Relaxed structures: In5Ga2As2Sb5

One point defect at a time was put into In5Ga2As2Sb5: Sb vacancy (site 1 of 5); Sb vacancy (site 2 of 5); Sb vacancy (site 3 of 5). The perfect cell has 42 atoms. Its lattice was held, and the atoms relaxed.

A neutral Sb vacancy (site 1 of 5) in In5Ga2As2Sb5 (R3m), 42-atom cell, relaxed in r2SCAN:
41
Lattice="-6.6922 -3.8637 0 6.6922 -3.8637 0 2.2307 1.2879 25.5586" pbc="T T T"
Sb -4.462 -2.581 0.978
Sb 0.006 -2.572 0.977
Sb 4.456 -2.573 0.978
Ga 2.23 -6.437 3.653
Ga -0.002 -2.577 3.653
Ga 4.463 -2.577 3.653
Sb -0.001 -5.151 4.501
Sb -2.231 -1.289 4.501
Sb 2.231 -1.288 4.497
In -0.005 -5.149 7.374
In -2.231 -1.294 7.374
In 2.236 -1.285 7.372
As -2.231 -3.864 8.218
As 2.23 -3.863 8.189
As 0 0 8.189
In 2.231 -3.864 10.849
In 0 0 10.849
In -2.232 -3.864 10.892
Sb 2.216 -6.431 11.923
Sb 0.013 -2.568 11.921
Sb 4.461 -2.593 11.923
Ga -4.451 -2.582 14.597
Ga -0.013 -2.583 14.595
Ga 4.461 -2.564 14.597
Sb -0.019 -5.141 15.46
Sb -2.231 -1.31 15.46
Sb 2.248 -1.278 15.459
In -0.474 -4.872 18.333
In -2.226 -1.838 18.333
In 2.7 -1.017 18.332
Sb 2.234 -3.866 19.046
Sb 6.691 -3.86 19.046
In 2.232 -3.863 21.858
In 0.001 0.001 21.858
In -2.229 -3.863 22.363
As 2.199 -6.42 22.806
As 0.034 -2.556 22.806
As 4.462 -2.613 22.806
In 2.225 -6.436 25.478
In 0.006 -2.572 25.479
In 4.462 -2.583 25.478

A neutral Sb vacancy (site 1 of 5) in In5Ga2As2Sb5 (R3m), 42-atom cell, relaxed in PBEsol (doubtful: it relaxed to a cell whose proportions differ from the given one's by over 8%):
41
Lattice="-6.6614 -3.8459 0 6.6614 -3.8459 0 2.2205 1.282 25.4355" pbc="T T T"
Sb -4.442 -2.564 0.958
Sb 0.001 -2.563 0.958
Sb 4.44 -2.564 0.958
Ga 2.219 -6.407 3.626
Ga -0.003 -2.566 3.626
Ga 4.443 -2.566 3.626
Sb -0.002 -5.127 4.475
Sb -2.221 -1.284 4.475
Sb 2.22 -1.282 4.469
In -0.006 -5.124 7.336
In -2.22 -1.289 7.336
In 2.227 -1.278 7.332
As -2.22 -3.846 8.186
As 2.22 -3.845 8.151
As 0.001 -0.001 8.151
In -2.222 -3.847 10.85
In 2.22 -3.846 10.8
In 0 0 10.8
Sb 2.204 -6.4 11.889
Sb 0.015 -2.555 11.888
Sb 4.441 -2.583 11.889
Ga -4.428 -2.572 14.557
Ga -0.015 -2.572 14.555
Ga 4.441 -2.549 14.557
Sb -0.018 -5.118 15.423
Sb -2.221 -1.302 15.423
Sb 2.237 -1.273 15.423
In -0.497 -4.838 18.284
In -2.217 -1.857 18.284
In 2.715 -0.997 18.285
Sb 2.223 -3.848 18.934
Sb 6.661 -3.843 18.934
In 2.222 -3.845 21.738
In 0.001 0.001 21.738
In -2.219 -3.845 22.157
As 2.19 -6.391 22.669
As 4.442 -2.6 22.669
As 0.034 -2.544 22.67
In -4.439 -2.565 25.33
In -0.002 -2.565 25.331
In 4.441 -2.562 25.33

A neutral Sb vacancy (site 2 of 5) in In5Ga2As2Sb5 (R3m), 42-atom cell, relaxed in r2SCAN:
41
Lattice="-6.6922 -3.8637 0 6.6922 -3.8637 0 2.2307 1.2879 25.5586" pbc="T T T"
Sb 0.005 -2.573 1.027
Sb -4.456 -2.573 1.069
Sb 4.467 -2.573 1.069
Ga 2.231 -6.438 3.728
Ga 0 -2.576 3.699
Ga 4.463 -2.576 3.728
Sb -0.001 -5.147 4.582
Sb -2.227 -1.291 4.582
Sb 2.227 -1.29 4.575
In 2.223 -1.292 7.441
In -0.004 -5.151 7.45
In -2.232 -1.292 7.45
As -2.239 -3.869 8.289
As 2.228 -3.865 8.29
As -0.003 -0.002 8.29
In -2.265 -3.883 10.947
In 2.224 -3.841 10.947
In 0.016 -0.017 10.947
Sb 2.223 -6.427 12.068
Sb -0.023 -2.589 12.063
Sb 4.469 -2.589 12.068
Ga 2.223 -6.385 14.748
Ga -0.06 -2.61 14.741
Ga 4.505 -2.61 14.748
In 2.221 -1.293 15.27
Sb -0.007 -5.155 15.572
Sb -2.237 -1.292 15.572
In 0.008 -5.15 18.462
In 4.467 -5.146 18.462
Sb -2.613 -4.085 19.174
Sb 2.235 -3.4 19.168
Sb 0.404 -0.228 19.168
In -2.25 -3.875 21.998
In 2.239 -3.825 21.993
In 0.038 -0.012 21.993
As 2.239 -6.407 22.875
As -0.015 -2.584 22.877
As 4.494 -2.585 22.875
In 2.236 -6.419 25.511
In -0.009 -2.581 25.512
In 4.482 -2.581 25.511

A neutral Sb vacancy (site 2 of 5) in In5Ga2As2Sb5 (R3m), 42-atom cell, relaxed in PBEsol (doubtful: it relaxed to a cell whose proportions differ from the given one's by over 8%):
41
Lattice="-6.6614 -3.8459 0 6.6614 -3.8459 0 2.2205 1.282 25.4355" pbc="T T T"
Sb 0.001 -2.563 1.003
Sb -4.439 -2.562 1.053
Sb 4.443 -2.563 1.053
Ga 2.22 -6.409 3.709
Ga -0.001 -2.565 3.673
Ga 4.442 -2.565 3.709
Sb 0 -5.122 4.56
Sb -2.216 -1.285 4.56
Sb 2.216 -1.285 4.553
In -0.001 -5.124 7.422
In -2.217 -1.284 7.422
In 2.217 -1.284 7.413
As -2.225 -3.848 8.258
As 2.222 -3.846 8.258
As 6.662 -3.844 8.258
In -2.251 -3.864 10.909
In 2.219 -3.817 10.909
In 0.024 -0.016 10.909
Sb 2.218 -6.394 12.038
Sb -0.018 -2.574 12.035
Sb 4.453 -2.574 12.038
Ga 2.217 -6.359 14.708
Ga -0.048 -2.592 14.705
Ga 4.484 -2.592 14.708
In 2.217 -1.284 15.299
Sb -0.003 -5.13 15.523
Sb -2.223 -1.284 15.523
In 0.002 -5.128 18.404
In 4.442 -5.126 18.404
Sb -2.668 -4.104 19.034
Sb 2.221 -3.324 19.035
Sb 0.452 -0.26 19.035
In -2.255 -3.866 21.847
In 2.223 -3.802 21.849
In 0.04 -0.02 21.849
As 2.223 -6.373 22.731
As -0.028 -2.58 22.731
As 4.474 -2.58 22.731
In 2.223 -6.389 25.36
In -0.016 -2.573 25.359
In 4.46 -2.573 25.36

A neutral Sb vacancy (site 3 of 5) in In5Ga2As2Sb5 (R3m), 42-atom cell, relaxed in r2SCAN:
41
Lattice="-6.6922 -3.8637 0 6.6922 -3.8637 0 2.2307 1.2879 25.5586" pbc="T T T"
Sb -0.001 -2.576 1.034
Sb 4.461 -2.576 1.034
Sb -4.462 -2.576 1.055
Ga -4.463 -2.577 3.736
Ga -0.001 -2.576 3.705
Ga 4.461 -2.576 3.705
Sb -0.013 -5.145 4.561
Sb -2.221 -1.282 4.558
Sb 2.23 -1.302 4.561
In 0.007 -5.157 7.436
In -2.241 -1.294 7.43
In 2.23 -1.28 7.436
As -2.254 -3.851 8.279
As 2.23 -3.89 8.279
As 0.019 0.011 8.277
In 2.246 -4.409 10.952
In -2.695 -3.578 10.952
In 0.449 0.259 10.952
Sb 0.01 -2.586 11.677
Sb 4.458 -2.563 11.677
Ga 0.003 -2.576 14.308
Ga 4.463 -2.573 14.308
Ga -4.461 -2.576 14.839
Sb -0.041 -5.126 15.27
Sb -2.185 -1.262 15.265
Sb 2.232 -1.337 15.27
In 0.001 -5.151 18.137
In -2.23 -1.287 18.134
In 2.232 -1.287 18.137
Sb -2.231 -3.862 19.197
Sb 2.232 -3.865 19.197
Sb 0.002 0.001 19.197
In -2.23 -3.865 22.062
In 2.231 -3.863 22.062
In -0.001 -0.001 22.062
As -4.462 -2.576 22.88
As -0.001 -2.575 22.883
As 4.462 -2.577 22.883
In -4.458 -2.574 25.546
In -0.005 -2.574 25.548
In 4.461 -2.581 25.548

A neutral Sb vacancy (site 3 of 5) in In5Ga2As2Sb5 (R3m), 42-atom cell, relaxed in PBEsol (doubtful: it relaxed to a cell whose proportions differ from the given one's by over 8%):
41
Lattice="-6.6614 -3.8459 0 6.6614 -3.8459 0 2.2205 1.282 25.4355" pbc="T T T"
Sb -0.001 -2.563 1.038
Sb 4.441 -2.565 1.038
Sb -4.442 -2.564 1.064
Ga -4.442 -2.565 3.74
Ga -0.001 -2.564 3.704
Ga 4.441 -2.565 3.704
Sb -0.014 -5.121 4.561
Sb -2.209 -1.275 4.56
Sb 2.22 -1.298 4.561
In 0.011 -5.135 7.428
In -2.233 -1.289 7.426
In 2.219 -1.269 7.428
As 2.22 -3.87 8.275
As -2.242 -3.835 8.275
As 0.018 0.011 8.276
In 2.227 -4.411 10.942
In -2.706 -3.558 10.942
In 0.484 0.28 10.944
Sb 0.005 -2.567 11.6
Sb 4.441 -2.559 11.6
Ga 0.001 -2.564 14.225
Ga 4.442 -2.563 14.225
Ga -4.44 -2.563 14.658
Sb -0.04 -5.103 15.169
Sb -2.177 -1.257 15.168
Sb 2.222 -1.329 15.169
In 0.009 -5.133 18.02
In -2.229 -1.287 18.021
In 2.221 -1.271 18.02
Sb -2.216 -3.849 19.087
Sb 2.22 -3.841 19.087
Sb -0.004 -0.002 19.087
In -2.219 -3.848 21.94
In 2.22 -3.844 21.94
In -0.002 -0.001 21.939
As -4.441 -2.564 22.759
As -0.002 -2.563 22.765
As 4.441 -2.566 22.765
In -4.436 -2.561 25.415
In -0.005 -2.561 25.42
In 4.44 -2.57 25.42
